Relaxed structures: TaWMoP3

A uniaxial stress strained TaWMoP3 along [100]. Positive strain is tensile. Indices refer to the conventional cell of the ordered crystal (Amm2). The atoms and the rest of the lattice relaxed, so that the only stress is the imposed one.

TaWMoP3 (Amm2), -1.2% uniaxial strain along [100], relaxed in PBEsol:
{"group": "Amm2", "cell": {"a": 3.175, "b": 3.252, "c": 16.93}, "sites": [["Mo", "2a", 0, 0, 0.3309], ["P", "2b", 0.5, 0, 0.1134], ["P", "2b", 0.5, 0, 0.4417], ["P", "2b", 0.5, 0, 0.7786], ["Ta", "2a", 0, 0, 0.0001], ["W", "2a", 0, 0, 0.6686]]}

TaWMoP3 (Amm2), +1.2% uniaxial strain along [100], relaxed in PBEsol:
{"group": "Amm2", "cell": {"a": 3.253, "b": 3.223, "c": 16.781}, "sites": [["Mo", "2a", 0, 0, 0.3308], ["P", "2b", 0.5, 0, 0.1133], ["P", "2b", 0.5, 0, 0.442], ["P", "2b", 0.5, 0, 0.7785], ["Ta", "2a", 0, 0, 0.0001], ["W", "2a", 0, 0, 0.6686]]}

TaWMoP3 (Amm2), +2.4% uniaxial strain along [100], relaxed in PBEsol:
{"group": "Amm2", "cell": {"a": 3.291, "b": 3.21, "c": 16.709}, "sites": [["Mo", "2a", 0, 0, 0.6693], ["P", "2b", 0.5, 0, 0.2215], ["P", "2b", 0.5, 0, 0.5578], ["P", "2b", 0.5, 0, 0.8867], ["Ta", "2a", 0, 0, 0.9999], ["W", "2a", 0, 0, 0.3314]]}

TaWMoP3 (Amm2), +2.4% uniaxial strain along [100], other dimensions held, relaxed in PBEsol:
{"group": "Amm2", "cell": {"a": 3.291, "b": 3.237, "c": 16.855}, "sites": [["Mo", "2a", 0, 0, 0.6694], ["P", "2b", 0.5, 0, 0.2216], ["P", "2b", 0.5, 0, 0.5579], ["P", "2b", 0.5, 0, 0.8866], ["Ta", "2a", 0, 0, 0.9998], ["W", "2a", 0, 0, 0.3313]]}
